Computed properties of MnFe3Pt2Ni2 (Pmmm)

The starting structure is that of Fe3Pt (Pm-3m), with 1/6 of the Fe replaced by Mn and 1/3 of the Fe replaced by Ni in one ordered arrangement.

The geometry is from PBEsol (Quantum ESPRESSO, 45 Ry cutoff) under symmetry constraints. Values from the machine-learned potential PET-OMat-S and r2SCAN+rVV10 (our DFT code) follow a separate relaxation.

Computing times, on virtual CPUs of a shared Intel Xeon (Granite Rapids) server
Method | k-points | Work | Runs | Total CPU time
r2SCAN+rVV10 (our DFT code) | 10×10×5 | 3 cells of 8 atoms, relaxed | 15 | 3.1 h
PET-OMat-S | n/a | 3 cells of 8 atoms, relaxed, with phonons and elastic constants | 118 | 0.7 min
This crystal was computed as one of a series. A total includes any relaxation, mostly from another method's geometry, and further runs for band edges, spin states, other properties or references, whose cells and meshes can differ.

The density of states is a broadened average over interpolated bands, and can be 20% or more from the value at the Fermi level itself. The formation energy's elemental references include antiferromagnetic fcc Mn. Bulk MnFe3Pt2Ni2 was computed with parallel spins. At its relaxed geometry under PBEsol, the lower of two antiparallel starts ends within 15 meV per magnetic atom, so the true order is left open.

Property | PBEsol | PET-OMat-S | r2SCAN+rVV10
Formation energy (eV/atom) | n/a | −0.125 | n/a
Spin moment per atom (μB) | 1.73 | n/a | 1.93
Volume per atom (Å³) | 12.38 | 12.82 | 12.83
Bulk modulus (GPa) | n/a | 126 | n/a
Density of states at E_F (states/eV per atom) | 0.99 | n/a | 0.46

It has no band gap in PBEsol.

At 0 K, PET-OMat-S finds no imaginary vibration in a supercell of 32 atoms.

The crystal is orthorhombic (Pmmm). Its primitive cell in extended XYZ format, in Å:
8
Lattice="0 -3.5614 0 3.7172 0 0 0 0 7.4793" pbc="T T T"
Mn 0 -1.781 3.74
Fe 1.859 -1.781 5.716
Fe 1.859 -1.781 1.764
Fe 1.859 0 3.74
Ni 0 -1.781 0
Ni 1.859 0 0
Pt 0 0 5.655
Pt 0 0 1.825